Relaxed structures: ZrPtSi

Shear strain was applied to ZrPtSi between [100] and [001]. The strain is the decrease of the right angle between them, in hundredths of a radian. Only the atoms relaxed in the strained cells.

ZrPtSi (Pnma), +0.75% shear strain between [100] and [001], relaxed in PBE (VASP):
{"group": "P2_1/m", "cell": {"a": 6.652, "b": 3.924, "c": 7.608, "beta": 90.43}, "sites": [["Pt", "2e", 0.1457, 0.25, 0.5641], ["Pt", "2e", 0.3543, 0.75, 0.0639], ["Si", "2e", 0.2368, 0.75, 0.3779], ["Si", "2e", 0.2634, 0.25, 0.8779], ["Zr", "2e", 0.0249, 0.25, 0.1776], ["Zr", "2e", 0.4756, 0.75, 0.6781]]}

ZrPtSi (Pnma), +1.5% shear strain between [100] and [001], relaxed in PBE (VASP):
{"group": "P2_1/m", "cell": {"a": 6.652, "b": 3.924, "c": 7.608, "beta": 90.86}, "sites": [["Pt", "2e", 0.1457, 0.25, 0.5641], ["Pt", "2e", 0.3543, 0.75, 0.0639], ["Si", "2e", 0.2369, 0.75, 0.378], ["Si", "2e", 0.2634, 0.25, 0.8779], ["Zr", "2e", 0.0252, 0.25, 0.1773], ["Zr", "2e", 0.4758, 0.75, 0.6784]]}

ZrPtSi (Pnma), +2.25% shear strain between [100] and [001], relaxed in PBE (VASP):
{"group": "P2_1/m", "cell": {"a": 6.652, "b": 3.924, "c": 7.608, "beta": 91.29}, "sites": [["Pt", "2e", 0.1457, 0.25, 0.5642], ["Pt", "2e", 0.3543, 0.75, 0.0638], ["Si", "2e", 0.2369, 0.75, 0.378], ["Si", "2e", 0.2635, 0.25, 0.8779], ["Zr", "2e", 0.0255, 0.25, 0.1771], ["Zr", "2e", 0.4761, 0.75, 0.6786]]}
